Tetragonal Cs2NaAlBrF5 from first principles

Cs2NaAlBrF5 was derived from Cs2NaTlF6 (Fm-3m) by replacing Tl by Al, then replacing 16.7% of the F by Br in an ordered pattern.

How was it computed?
Structure relaxed by r2SCAN in our DFT code. Also run on that structure: the hybrid HSE06 (our DFT code). Relaxed separately: PBEsol (our DFT code).

Computing times, on virtual CPUs of a shared AMD EPYC server
Method | k-points | One run
r2SCAN (our DFT code) | 5×5×5 | 43 s on 1 CPU
PBEsol (our DFT code) | 5×5×5 | 31 s on 1 CPU
r2SCAN+D3(BJ) (our DFT code) | 5×5×5 | 24 s on 1 CPU
RS-DDH (VASP) | 3×3×3 | not given
HSE06 (our DFT code) | 3×3×3 | 52 s on 1 CPU
One run is the wall time to compute the 10-atom cell from scratch, at fixed geometry with those k-points, plus any analysis of its bands, orbitals and charges, which differs between methods. One run of RS-DDH (VASP) leaves out the run for its permittivity. Semilocal runs correct the energies, forces and stresses of HSE06 (our DFT code) for a coarse k-mesh, and a single run's time leaves them out.

A machine-learned potential finds that this structure, once disturbed, distorts and gains at least 50 meV per atom. The formation energy's elemental references include the Br2 molecule. The HSE06 k-mesh is coarse, which can put its gap about 0.05 eV off.

Where are the atoms?
{"space_group": "I4mm (No. 107)", "abc_angstrom": [6.632, 6.632, 9.331], "angles": [90, 90, 90], "sites": [["Br", "2a", 0, 0, 0.2396], ["F", "2a", 0, 0, 0.7248], ["F", "8c", 0.3087, 0.3087, 0.0153], ["Na", "2a", 0, 0, 0.9563], ["Cs", "4b", 0, 0.5, 0.2436], ["Al", "2a", 0, 0, 0.531]]}

What does the calculation predict?
Property | r2SCAN | HSE06 | PBEsol
Band gap (eV) | 5.02 | 5.68 | 4.30
Formation energy (eV/atom) | −3.080 | n/a | −2.849
Volume per atom (Å³) | 20.52 | n/a | 20.35
Harmonic-mean electron mass (m_e) | 0.497 | 0.489 | 0.473
Harmonic-mean hole mass (m_e) | 1.08 | 1.02 | n/a

In r2SCAN the gap is direct; the valence edge is mainly Br p; the conduction edge is mainly Cs s and Na s. The hybrid RS-DDH in the program VASP disagrees on the band gap, giving 7.85 eV. Local-orbital LDA in the program CP2K disagrees on the volume per atom, giving 18.77 Å³.

What is known of its stability?
At 0 K, r2SCAN finds it unstable, with imaginary vibration at the zone centre (down to 75i cm⁻¹).